Relaxed structures: Mo2CoNi2Si4

Films of Mo2CoNi2Si4 with (11-20) faces were cut to different thicknesses. Each has the bulk's composition, and bare surfaces. Indices refer to the conventional cell of the ordered crystal (P-3m1). The in-plane lattice was held at the bulk's, and all atoms relaxed.

Mo2CoNi2Si4 (P-3m1), relaxed in PBEsol:
{"group": "P-3m1", "cell": {"a": 3.765, "c": 10.043}, "sites": [["Co", "1b", 0, 0, 0.5], ["Mo", "2c", 0, 0, 0.2536], ["Ni", "2d", "1/3", "2/3", 0.8537], ["Si", "2d", "1/3", "2/3", 0.086], ["Si", "2d", "1/3", "2/3", 0.5938]]}

The (11-20) surface of Mo2CoNi2Si4 (P-3m1), 3.8 Å film, relaxed in r2SCAN:
18
Lattice="10.074 0 0 0 6.5412 0 0 0 14.8829" pbc="T T F"
Si 8.993 0.629 6.235
Si 1.081 5.913 6.235
Ni 0.838 1.739 6.425
Ni 9.236 4.802 6.425
Si 3.817 1.788 6.579
Si 6.257 4.754 6.579
Mo 7.749 2.763 6.915
Mo 2.325 3.778 6.915
Co 5.037 0 7.252
Co 5.037 3.271 7.631
Mo 2.325 0.508 7.968
Mo 7.749 6.033 7.968
Si 6.257 1.483 8.304
Si 3.817 5.058 8.304
Ni 9.236 1.532 8.458
Ni 0.838 5.009 8.458
Si 1.081 2.642 8.648
Si 8.993 3.899 8.648

The (11-20) surface of Mo2CoNi2Si4 (P-3m1), 3.8 Å film, relaxed in PBEsol:
18
Lattice="10.0445 0 0 0 6.5201 0 0 0 14.8829" pbc="T T F"
Si 8.951 0.591 6.23
Si 1.093 5.929 6.23
Ni 0.779 1.799 6.434
Ni 9.266 4.721 6.434
Si 3.793 1.789 6.578
Si 6.252 4.732 6.578
Mo 7.742 2.738 6.91
Mo 2.303 3.782 6.91
Co 5.022 0 7.256
Co 5.022 3.26 7.627
Mo 2.303 0.522 7.973
Mo 7.742 5.998 7.973
Si 6.252 1.472 8.305
Si 3.793 5.049 8.305
Ni 9.266 1.461 8.449
Ni 0.779 5.059 8.449
Si 1.093 2.669 8.652
Si 8.951 3.851 8.652

The (11-20) surface of Mo2CoNi2Si4 (P-3m1), 5.6 Å film, relaxed in r2SCAN:
27
Lattice="10.074 0 0 0 6.5412 0 0 0 16.7659" pbc="T T F"
Si 9.293 1.119 6.399
Mo 7.573 3.143 6.403
Mo 2.501 3.398 6.403
Si 0.781 5.422 6.399
Ni 1.561 1.127 6.539
Ni 8.513 5.414 6.539
Co 5.037 3.271 6.664
Si 3.936 1.325 6.795
Si 6.138 5.216 6.795
Co 5.037 0 8.383
Mo 7.594 0.071 8.383
Si 0.804 2.176 8.383
Si 6.086 2.21 8.383
Ni 8.568 2.222 8.383
Ni 1.506 4.319 8.383
Si 3.988 4.332 8.383
Si 9.27 4.365 8.383
Mo 2.48 6.47 8.383
Si 3.936 1.325 9.971
Si 6.138 5.216 9.971
Co 5.037 3.271 10.102
Ni 1.561 1.127 10.227
Ni 8.513 5.414 10.227
Si 9.293 1.119 10.367
Mo 7.573 3.143 10.363
Mo 2.501 3.398 10.363
Si 0.781 5.422 10.367

The (11-20) surface of Mo2CoNi2Si4 (P-3m1), 5.6 Å film, relaxed in PBEsol:
27
Lattice="10.0445 0 0 0 6.5201 0 0 0 16.7659" pbc="T T F"
Si 9.261 1.116 6.396
Mo 7.557 3.132 6.422
Mo 2.487 3.388 6.422
Si 0.783 5.404 6.396
Ni 1.551 1.12 6.523
Ni 8.494 5.4 6.523
Co 5.022 3.26 6.672
Si 3.915 1.324 6.82
Si 6.129 5.196 6.82
Co 5.022 0 8.383
Mo 7.58 0.076 8.383
Si 0.824 2.155 8.383
Si 6.086 2.205 8.383
Ni 8.565 2.214 8.383
Ni 1.479 4.306 8.383
Si 3.959 4.315 8.383
Si 9.221 4.365 8.383
Mo 2.464 6.444 8.383
Si 3.915 1.324 9.946
Si 6.129 5.196 9.946
Co 5.022 3.26 10.094
Ni 1.551 1.12 10.242
Ni 8.494 5.4 10.242
Mo 7.557 3.132 10.344
Mo 2.487 3.388 10.344
Si 9.261 1.116 10.37
Si 0.783 5.404 10.37

The (11-20) surface of Mo2CoNi2Si4 (P-3m1), 7.5 Å film, relaxed in r2SCAN:
36
Lattice="10.074 0 0 0 6.5412 0 0 0 18.6488" pbc="T T F"
Si 9.268 1.126 6.414
Si 0.806 5.415 6.414
Ni 1.55 1.13 6.477
Mo 7.522 3.144 6.459
Mo 2.552 3.397 6.459
Ni 8.524 5.411 6.477
Co 5.037 3.271 6.699
Si 3.962 1.304 6.752
Si 6.112 5.237 6.752
Co 5.037 0 8.336
Mo 7.586 0.022 8.327
Si 0.824 2.19 8.306
Si 9.25 4.351 8.306
Mo 2.488 6.519 8.327
Si 6.032 2.189 8.42
Ni 8.578 2.184 8.436
Ni 1.496 4.357 8.436
Si 4.042 4.352 8.42
Ni 1.496 1.086 10.212
Si 4.042 1.082 10.229
Si 6.032 5.46 10.229
Ni 8.578 5.455 10.212
Si 9.25 1.081 10.343
Mo 2.488 3.249 10.322
Co 5.037 3.271 10.313
Mo 7.586 3.292 10.322
Si 0.824 5.461 10.343
Co 5.037 0 11.95
Si 6.112 1.966 11.897
Si 3.962 4.575 11.897
Mo 2.552 0.126 12.19
Si 0.806 2.144 12.235
Ni 8.524 2.141 12.172
Ni 1.55 4.4 12.172
Si 9.268 4.397 12.235
Mo 7.522 6.415 12.19

The (11-20) surface of Mo2CoNi2Si4 (P-3m1), 7.5 Å film, relaxed in PBEsol:
36
Lattice="10.0445 0 0 0 6.5201 0 0 0 18.6488" pbc="T T F"
Si 9.238 1.127 6.421
Si 0.807 5.393 6.421
Ni 1.547 1.12 6.462
Mo 7.501 3.141 6.489
Mo 2.543 3.379 6.489
Ni 8.498 5.4 6.462
Co 5.022 3.26 6.71
Si 3.95 1.295 6.765
Si 6.095 5.225 6.765
Co 5.022 0 8.339
Mo 7.566 0.027 8.332
Si 0.837 2.175 8.302
Si 9.208 4.345 8.302
Mo 2.478 6.493 8.332
Si 6.025 2.186 8.434
Ni 8.569 2.175 8.439
Ni 1.475 4.345 8.439
Si 4.019 4.334 8.434
Ni 1.475 1.085 10.209
Si 4.019 1.074 10.215
Si 6.025 5.446 10.215
Ni 8.569 5.435 10.209
Si 9.208 1.085 10.347
Mo 2.478 3.233 10.317
Co 5.022 3.26 10.31
Mo 7.566 3.287 10.317
Si 0.837 5.435 10.347
Co 5.022 0 11.939
Si 6.095 1.965 11.884
Si 3.95 4.556 11.884
Mo 2.543 0.119 12.16
Si 0.807 2.133 12.228
Ni 8.498 2.14 12.187
Ni 1.547 4.38 12.187
Si 9.238 4.387 12.228
Mo 7.501 6.401 12.16
